Relaxed structures: SnSiGe2

One point defect at a time was put into SnSiGe2: Ge-on-Si antisite (site 3 of 3); Sn vacancy (site 2 of 3); Sn vacancy (site 3 of 3). The perfect cell has 24 atoms. Its lattice was held, and the atoms relaxed.

SnSiGe2 (P1), relaxed in PBE (VASP):
24
Lattice="0 8.3293 0 2.3962 -4.1646 -6.8287 -10.7967 -2.0823 -0.0048" pbc="T T T"
Ge -6.032 -2.082 -6.153
Ge -6.032 2.083 -6.153
Sn -1.574 -4.164 -5.719
Sn -1.574 0 -5.719
Ge 0.956 -0.001 -4.966
Ge 0.956 4.163 -4.966
Sn -5.591 -4.163 -4.563
Sn -5.591 0.001 -4.563
Ge -3.111 0 -3.535
Ge -3.111 4.164 -3.535
Sn 1.172 2.082 -3.374
Sn 1.172 6.246 -3.374
Ge -7.168 -0.002 -2.415
Ge -7.168 4.163 -2.415
Si -2.834 2.083 -2.208
Si -2.834 6.248 -2.208
Ge -0.542 2.082 -1.313
Ge -0.542 6.247 -1.313
Si -6.805 -2.082 -1.147
Si -6.805 2.082 -1.147
Ge -4.495 2.082 -0.418
Ge -4.495 6.246 -0.418
Si 0.019 0.001 -0.06
Si 0.019 4.166 -0.06

A neutral Ge-on-Si antisite (site 3 of 3) in SnSiGe2 (P1), 24-atom cell, relaxed in PBE (VASP):
24
Lattice="0 8.3293 0 2.3962 -4.1646 -6.8287 -10.7967 -2.0823 -0.0048" pbc="T T T"
Ge -6.03 2.082 -6.152
Ge -6.065 -2.082 -6.125
Sn -1.58 0.008 -5.718
Sn -1.559 4.157 -5.712
Ge 0.938 0.002 -4.968
Ge 0.968 4.159 -4.956
Sn -5.59 -4.163 -4.564
Sn -5.591 0 -4.564
Ge -3.113 0 -3.535
Ge -3.108 4.165 -3.536
Sn 1.172 2.074 -3.374
Sn 1.161 6.254 -3.379
Ge -7.173 -0.039 -2.439
Ge -7.178 4.2 -2.44
Si -2.82 2.083 -2.211
Si -2.834 6.249 -2.209
Ge -0.534 2.081 -1.313
Ge -0.543 6.249 -1.311
Ge -6.806 2.082 -1.151
Si -6.805 -2.082 -1.148
Ge -4.448 2.079 -0.404
Ge -4.496 6.249 -0.422
Si -10.775 -2.081 -0.062
Si 0.004 4.167 -0.055

A neutral Sn vacancy (site 2 of 3) in SnSiGe2 (P1), 24-atom cell, relaxed in PBE (VASP) (doubtful: the cell, or its vacuum, may be too small for this result):
23
Lattice="0 8.3293 0 2.3962 -4.1646 -6.8287 -10.7967 -2.0823 -0.0048" pbc="T T T"
Si -8.381 -2.096 -6.692
Ge -5.981 -1.984 -6.213
Ge -5.953 2.189 -6.141
Sn -1.73 -4.177 -5.825
Sn -1.341 -0.098 -5.568
Ge 0.849 3.686 -5.338
Sn -5.606 -4.032 -4.554
Ge 1.256 -0.499 -4.551
Sn -5.547 0.068 -4.572
Ge -3.062 0.003 -3.502
Ge -3.1 4.197 -3.51
Sn -9.592 -0.143 -3.378
Ge -7.573 4.386 -2.716
Ge -7.127 0.113 -2.417
Si -2.834 2.102 -2.192
Si -2.856 6.255 -2.124
Ge -0.524 2.191 -1.314
Si -6.91 2.299 -1.315
Si -6.876 -2.053 -1.24
Ge -0.833 6.299 -0.735
Ge -4.566 2.193 -0.466
Ge -4.567 6.1 -0.39
Si -10.664 -1.954 -0.101

A neutral Sn vacancy (site 3 of 3) in SnSiGe2 (P1), 24-atom cell, relaxed in PBE (VASP):
23
Lattice="0 8.3293 0 2.3962 -4.1646 -6.8287 -10.7967 -2.0823 -0.0048" pbc="T T T"
Si 2.278 -4.152 -6.801
Ge -5.998 -2.072 -6.181
Ge -6.095 2.065 -6.143
Sn -1.545 -0.01 -5.823
Ge 0.408 4.211 -5.141
Ge 0.973 -0.002 -4.94
Sn -5.507 -4.166 -4.603
Sn -5.541 -0.003 -4.55
Ge -3.021 -0.002 -3.58
Sn 1.103 2.201 -3.476
Ge -3.084 4.156 -3.402
Sn 1.169 6.157 -3.423
Ge -7.204 0.019 -2.466
Ge -7.085 4.134 -2.423
Si -2.786 2.026 -2.166
Si -2.807 6.297 -2.168
Ge -0.483 2.07 -1.319
Ge -0.489 6.273 -1.311
Si -6.826 -2.049 -1.148
Si -6.711 2.033 -1.132
Ge -4.372 1.771 -0.29
Ge -4.441 6.519 -0.318
Si -10.771 2.088 -0.051
